Relaxed structures: HfN

In HfN, one N atom in 16 was replaced by B, C or O. All runs used one cell of 32 atoms, in which the atoms and the lattice relaxed.

B substituting for N in HfN (F-43m), 1 in 16, relaxed in PBEsol (VASP):
{"group": "I-43m", "cell": {"a": 9.752}, "sites": [["B", "2a", 0, 0, 0], ["Hf", "8c", 0.1317, 0.1317, 0.1317], ["Hf", "24g", 0.123, 0.123, 0.6299], ["N", "6b", 0, 0, 0.5], ["N", "24g", 0.0022, 0.255, 0.255]]}

C substituting for N in HfN (F-43m), 1 in 16, relaxed in PBEsol (VASP):
{"group": "I-43m", "cell": {"a": 9.733}, "sites": [["C", "2a", 0, 0, 0], ["Hf", "8c", 0.1266, 0.1266, 0.1266], ["Hf", "24g", 0.1247, 0.1247, 0.626], ["N", "6b", 0, 0, 0.5], ["N", "24g", 0.0001, 0.2515, 0.2515]]}

O substituting for N in HfN (F-43m), 1 in 16, relaxed in PBEsol (VASP):
{"group": "I-43m", "cell": {"a": 9.722}, "sites": [["Hf", "8c", 0.1269, 0.1269, 0.1269], ["Hf", "24g", 0.1242, 0.1242, 0.6263], ["N", "6b", 0, 0, 0.5], ["N", "24g", 0.0009, 0.2504, 0.2504], ["O", "2a", 0, 0, 0]]}
